Computed properties of TaNb7C2N2 (Pm)

This crystal was modelled from Nb4CN (P21/m; itself made from Nb2N by substitution) by replacing 12.5% of the Nb by Ta in an ordered pattern.

How was it computed?
r2SCAN: meta-GGA DFT (our DFT code), gave the structure
PET-OMat-S: machine-learned potential, relaxed for itself

Computing times, on virtual CPUs of a shared Intel Xeon (Granite Rapids) server
Method | k-points | One run
r2SCAN (our DFT code) | 6×10×3 | 2.6 min on 2 CPUs
r2SCAN (GPAW) | 6×10×3 | not given
MS2 (VASP) | 6×10×3 | not given
PET-OMat-S | n/a | under 1 s on 1 CPU
One run is the wall time to compute the 12-atom cell from scratch, at fixed geometry with those k-points, plus any analysis of its bands, orbitals and charges, which differs between methods.

The formation energy's elemental references include diamond-cubic C. The density of states is a broadened average over interpolated bands, and can be 20% or more from the value at the Fermi level itself.

Where are the atoms?
The crystal is monoclinic (Pm). Its primitive cell in extended XYZ format, in Å:
12
Lattice="4.9169 0 -0.004 0 3.1223 0 -0.0089 0 10.8328" pbc="T T T"
C 2.447 0.781 6.785
C 2.456 2.342 4.058
N 2.465 2.342 9.453
N 2.464 0.781 1.359
Ta 3.676 0.781 8.582
Nb 1.198 2.342 7.691
Nb 3.676 2.342 5.874
Nb 1.227 0.781 4.965
Nb 3.689 0.781 3.143
Nb 1.24 2.342 2.237
Nb 3.687 2.342 0.445
Nb 1.225 0.781 10.381

What does the calculation predict?
Formation energy (eV/atom): r2SCAN gives −0.789, PET-OMat-S gives −0.668
Volume per atom (Å³): r2SCAN gives 13.86, PET-OMat-S gives 14.10
Bulk modulus (GPa): PET-OMat-S gives 218
Density of states within 0.4 eV of E_F (states/eV per atom): r2SCAN gives 0.40

It has no band gap in r2SCAN, and the states at the Fermi level are mainly Nb d.

What is known of its stability?
At 0 K, PET-OMat-S finds no imaginary vibration in a supercell of 48 atoms.